Relaxed structures: KCu4S3

One point defect at a time was put into KCu4S3: K vacancy; Cu vacancy; S interstitial. The perfect cell has 32 atoms. Its lattice was held, and the atoms relaxed.

A neutral S interstitial in KCu4S3 (P4/mmm), 32-atom cell, relaxed in PBEsol:
33
Lattice="0 7.6249 0 -7.6249 0 0 3.8124 3.8124 9.1917" pbc="T T T"
S -7.602 3.846 0.02
S -3.72 7.591 0.02
S -3.597 3.972 0.096
S -0.1 7.465 0.096
Cu -3.69 1.924 1.432
Cu -0.007 1.889 1.432
Cu -5.639 3.877 1.428
Cu -5.683 7.56 1.428
Cu -1.822 3.862 1.652
Cu -3.705 5.749 1.652
Cu 0.008 5.689 1.652
Cu -1.875 7.576 1.652
S -5.661 1.906 2.554
S -1.848 1.906 2.779
S -5.661 5.719 2.776
S -1.848 5.719 2.957
K -3.95 3.618 4.321
K 0.254 7.819 4.321
K 0.001 3.869 4.635
K -3.698 7.569 4.635
S 1.964 9.531 6.325
S -2.563 5.003 6.478
S 1.964 5.719 6.454
S -1.134 6.434 6.478
S -1.848 9.531 6.451
Cu 1.949 3.759 7.62
Cu 1.979 7.678 7.62
Cu -3.807 9.526 7.616
Cu 0.11 9.537 7.616
Cu -1.865 3.524 8.052
Cu -4.042 5.696 8.056
Cu 0.345 5.741 8.056
Cu -1.832 7.913 8.052
